Relaxed structures: AgB

In AgB, a fraction x of the B atoms was replaced by C. Every composition used one cell of 8 atoms with 4 of these sites, and the atoms and the lattice relaxed.

Ag4B3C (P-6m2), unstable to distortion according to a learned potential, relaxed in PBEsol (VASP):
{"group": "P-6m2", "cell": {"a": 4.343, "c": 6.087}, "sites": [["Ag", "1c", "1/3", "2/3", 0], ["Ag", "1d", "1/3", "2/3", 0.5], ["Ag", "2i", "2/3", "1/3", 0.2635], ["B", "1b", 0, 0, 0.5], ["B", "2g", 0, 0, 0.2378], ["C", "1a", 0, 0, 0]]}

Ag2BC (P-6m2), relaxed in r2SCAN (VASP):
{"group": "P-6m2", "cell": {"a": 4.651, "c": 2.851}, "sites": [["Ag", "1d", "1/3", "2/3", 0.5], ["Ag", "1e", "2/3", "1/3", 0], ["B", "1b", 0, 0, 0.5], ["C", "1a", 0, 0, 0]]}

Ag2BC (P-6m2), relaxed in PBEsol (VASP):
{"group": "P-6m2", "cell": {"a": 4.515, "c": 2.874}, "sites": [["Ag", "1d", "1/3", "2/3", 0.5], ["Ag", "1e", "2/3", "1/3", 0], ["B", "1b", 0, 0, 0.5], ["C", "1a", 0, 0, 0]]}

Ag4BC3 (P-6m2), unstable to distortion according to a learned potential, relaxed in PBEsol (VASP):
{"group": "P-6m2", "cell": {"a": 4.652, "c": 5.517}, "sites": [["Ag", "1c", "1/3", "2/3", 0], ["Ag", "1d", "1/3", "2/3", 0.5], ["Ag", "2i", "2/3", "1/3", 0.2542], ["B", "1b", 0, 0, 0.5], ["C", "1a", 0, 0, 0], ["C", "2g", 0, 0, 0.2382]]}

AgC (P63/mmc), relaxed in r2SCAN (VASP):
{"group": "P6_3/mmc", "cell": {"a": 5.222, "c": 2.595}, "sites": [["Ag", "2c", "1/3", "2/3", 0.25], ["C", "2b", 0, 0, 0.25]]}

AgC (P63/mmc), relaxed in PBEsol (VASP):
{"group": "P6_3/mmc", "cell": {"a": 5.04, "c": 2.607}, "sites": [["Ag", "2c", "1/3", "2/3", 0.25], ["C", "2b", 0, 0, 0.25]]}
